Relaxed structures: Zr5BSn3

A uniaxial stress strained Zr5BSn3 along [1-100]. Positive strain is tensile. The atoms and the rest of the lattice relaxed, so that the only stress is the imposed one.

Zr5BSn3 (P63/mcm), relaxed in r2SCAN (VASP):
{"group": "P6_3/mcm", "cell": {"a": 8.552, "c": 5.831}, "sites": [["B", "2b", 0, 0, 0], ["Sn", "6g", 0, 0.3991, 0.75], ["Zr", "4d", "1/3", "2/3", 0], ["Zr", "6g", 0, 0.229, 0.25]]}

Zr5BSn3 (P63/mcm), relaxed in PBEsol (Quantum ESPRESSO):
{"group": "P6_3/mcm", "cell": {"a": 8.471, "c": 5.75}, "sites": [["B", "2b", 0, 0, 0], ["Sn", "6g", 0, 0.3986, 0.75], ["Zr", "4d", "1/3", "2/3", 0], ["Zr", "6g", 0, 0.2308, 0.25]]}

Zr5BSn3 (P63/mcm), -1% uniaxial strain along [1-100], relaxed in r2SCAN (VASP):
{"group": "Cmcm", "cell": {"a": 14.665, "b": 8.574, "c": 5.843}, "sites": [["B", "4a", 0, 0, 0], ["Sn", "4c", 0, 0.398, 0.25], ["Sn", "8g", 0.1998, 0.2002, 0.75], ["Zr", "4c", 0, 0.2291, 0.75], ["Zr", "8e", 0.1668, 0.5, 0], ["Zr", "8g", 0.115, 0.1138, 0.25]]}

Zr5BSn3 (P63/mcm), -1% uniaxial strain along [1-100], relaxed in PBEsol (Quantum ESPRESSO):
{"group": "Cmcm", "cell": {"a": 14.526, "b": 8.493, "c": 5.763}, "sites": [["B", "4a", 0, 0, 0], ["Sn", "4c", 0, 0.3976, 0.25], ["Sn", "8g", 0.1996, 0.2, 0.75], ["Zr", "4c", 0, 0.2308, 0.75], ["Zr", "8e", 0.1668, 0.5, 0], ["Zr", "8g", 0.1158, 0.1147, 0.25]]}

Zr5BSn3 (P63/mcm), -0.5% uniaxial strain along [1-100], relaxed in r2SCAN (VASP):
{"group": "Cmcm", "cell": {"a": 14.739, "b": 8.563, "c": 5.837}, "sites": [["B", "4a", 0, 0, 0], ["Sn", "4c", 0, 0.3986, 0.25], ["Sn", "8g", 0.1997, 0.1999, 0.75], ["Zr", "4c", 0, 0.2291, 0.75], ["Zr", "8e", 0.1667, 0.5, 0], ["Zr", "8g", 0.1147, 0.1142, 0.25]]}

Zr5BSn3 (P63/mcm), -0.5% uniaxial strain along [1-100], relaxed in PBEsol (Quantum ESPRESSO):
{"group": "Cmcm", "cell": {"a": 14.599, "b": 8.482, "c": 5.756}, "sites": [["B", "4a", 0, 0, 0], ["Sn", "4c", 0, 0.3981, 0.25], ["Sn", "8g", 0.1994, 0.1997, 0.75], ["Zr", "4c", 0, 0.2308, 0.75], ["Zr", "8e", 0.1667, 0.5, 0], ["Zr", "8g", 0.1156, 0.1151, 0.25]]}

Zr5BSn3 (P63/mcm), +0.5% uniaxial strain along [1-100], relaxed in r2SCAN (VASP):
{"group": "Cmcm", "cell": {"a": 14.887, "b": 8.541, "c": 5.825}, "sites": [["B", "4a", 0, 0, 0], ["Sn", "4c", 0, 0.3996, 0.75], ["Sn", "8g", 0.1994, 0.1992, 0.25], ["Zr", "4c", 0, 0.229, 0.25], ["Zr", "8e", 0.1666, 0.5, 0], ["Zr", "8g", 0.1143, 0.1148, 0.75]]}

Zr5BSn3 (P63/mcm), +0.5% uniaxial strain along [1-100], relaxed in PBEsol (Quantum ESPRESSO):
{"group": "Cmcm", "cell": {"a": 14.746, "b": 8.461, "c": 5.744}, "sites": [["B", "4a", 0, 0, 0], ["Sn", "4c", 0, 0.3991, 0.75], ["Sn", "8g", 0.1992, 0.199, 0.25], ["Zr", "4c", 0, 0.2307, 0.25], ["Zr", "8e", 0.1666, 0.5, 0], ["Zr", "8g", 0.1151, 0.1157, 0.75]]}

Zr5BSn3 (P63/mcm), +1% uniaxial strain along [1-100], relaxed in r2SCAN (VASP):
{"group": "Cmcm", "cell": {"a": 14.961, "b": 8.53, "c": 5.82}, "sites": [["B", "4a", 0, 0, 0], ["Sn", "4c", 0, 0.4001, 0.75], ["Sn", "8g", 0.1993, 0.1989, 0.25], ["Zr", "4c", 0, 0.2289, 0.25], ["Zr", "8e", 0.1665, 0.5, 0], ["Zr", "8g", 0.114, 0.1151, 0.75]]}

Zr5BSn3 (P63/mcm), +1% uniaxial strain along [1-100], relaxed in PBEsol (Quantum ESPRESSO):
{"group": "Cmcm", "cell": {"a": 14.819, "b": 8.451, "c": 5.738}, "sites": [["B", "4a", 0, 0, 0], ["Sn", "4c", 0, 0.3996, 0.75], ["Sn", "8g", 0.1991, 0.1987, 0.25], ["Zr", "4c", 0, 0.2306, 0.25], ["Zr", "8e", 0.1665, 0.5, 0], ["Zr", "8g", 0.1149, 0.1159, 0.75]]}

Zr5BSn3 (P63/mcm), +1% uniaxial strain along [1-100], other dimensions held, relaxed in r2SCAN (VASP):
{"group": "Cmcm", "cell": {"a": 14.961, "b": 8.552, "c": 5.831}, "sites": [["B", "4a", 0, 0, 0], ["Sn", "4c", 0, 0.3999, 0.75], ["Sn", "8g", 0.1994, 0.199, 0.25], ["Zr", "4c", 0, 0.2285, 0.25], ["Zr", "8e", 0.1665, 0.5, 0], ["Zr", "8g", 0.1139, 0.1148, 0.75]]}

Zr5BSn3 (P63/mcm), +1% uniaxial strain along [1-100], other dimensions held, relaxed in PBEsol (Quantum ESPRESSO):
{"group": "Cmcm", "cell": {"a": 14.819, "b": 8.471, "c": 5.75}, "sites": [["B", "4a", 0, 0, 0], ["Sn", "4c", 0, 0.3995, 0.75], ["Sn", "8g", 0.1992, 0.1988, 0.25], ["Zr", "4c", 0, 0.2303, 0.25], ["Zr", "8e", 0.1665, 0.5, 0], ["Zr", "8g", 0.1148, 0.1156, 0.75]]}
